Relaxed structures: HfSe2

In a sheet of HfSe2, one Hf atom in 12 was replaced by V or Sb. All runs used one cell of 36 atoms, in which the atoms and the in-plane lattice relaxed.

V substituting for Hf in a sheet of HfSe2, 1 in 12, spin-polarized, relaxed in PBEsol:
36
Lattice="11.0058 6.3542 0 -11.0058 6.3542 0 0 0 16.1745" pbc="T T F"
Se 0 2.018 6.526
Se -3.661 2.114 6.491
Se 3.661 2.114 6.491
Se -9.258 5.345 6.526
Se -5.518 5.299 6.504
Se -1.83 5.281 6.504
Se 1.83 5.281 6.504
Se 5.518 5.299 6.504
Se 9.258 5.345 6.526
Se -3.658 8.483 6.504
Se 0 8.481 6.491
Se 3.658 8.483 6.504
V 0 0 8.087
Hf -1.805 3.126 8.087
Hf 1.805 3.126 8.087
Hf -5.503 3.177 8.087
Hf 5.503 3.177 8.087
Hf -7.396 6.354 8.087
Hf -3.669 6.354 8.087
Hf 0 6.354 8.087
Hf 3.669 6.354 8.087
Hf 7.396 6.354 8.087
Hf -1.805 9.582 8.087
Hf 1.805 9.582 8.087
Se -1.747 1.009 9.649
Se 1.747 1.009 9.649
Se 0 10.691 9.649
Se -7.345 4.241 9.683
Se -3.658 4.225 9.67
Se 0 4.227 9.683
Se 3.658 4.225 9.67
Se 7.345 4.241 9.683
Se -5.518 7.409 9.67
Se -1.83 7.428 9.67
Se 1.83 7.428 9.67
Se 5.518 7.409 9.67

Sb substituting for Hf in a sheet of HfSe2, 1 in 12, relaxed in PBEsol:
36
Lattice="11.1711 6.4497 0 -11.1711 6.4497 0 0 0 16.1745" pbc="T T F"
Se -3.728 2.152 6.51
Se 3.728 2.152 6.51
Se 0 2.293 6.496
Se -9.185 5.303 6.496
Se 9.185 5.303 6.496
Se -5.558 5.36 6.513
Se -1.863 5.406 6.513
Se 1.863 5.406 6.513
Se 5.558 5.36 6.513
Se -3.75 8.583 6.513
Se 0 8.595 6.51
Se 3.75 8.583 6.513
Sb 0 0 8.087
Hf -5.586 3.225 8.087
Hf -1.871 3.241 8.087
Hf 1.871 3.241 8.087
Hf 5.586 3.225 8.087
Hf -7.429 6.45 8.087
Hf -3.724 6.45 8.087
Hf 0 6.45 8.087
Hf 3.724 6.45 8.087
Hf 7.429 6.45 8.087
Hf -1.871 9.659 8.087
Hf 1.871 9.659 8.087
Se -1.986 1.147 9.678
Se 1.986 1.147 9.678
Se -7.443 4.297 9.664
Se -3.75 4.316 9.661
Se 0 4.305 9.664
Se 3.75 4.316 9.661
Se 7.443 4.297 9.664
Se -5.558 7.539 9.661
Se -1.863 7.494 9.661
Se 1.863 7.494 9.661
Se 5.558 7.539 9.661
Se 0 10.606 9.678
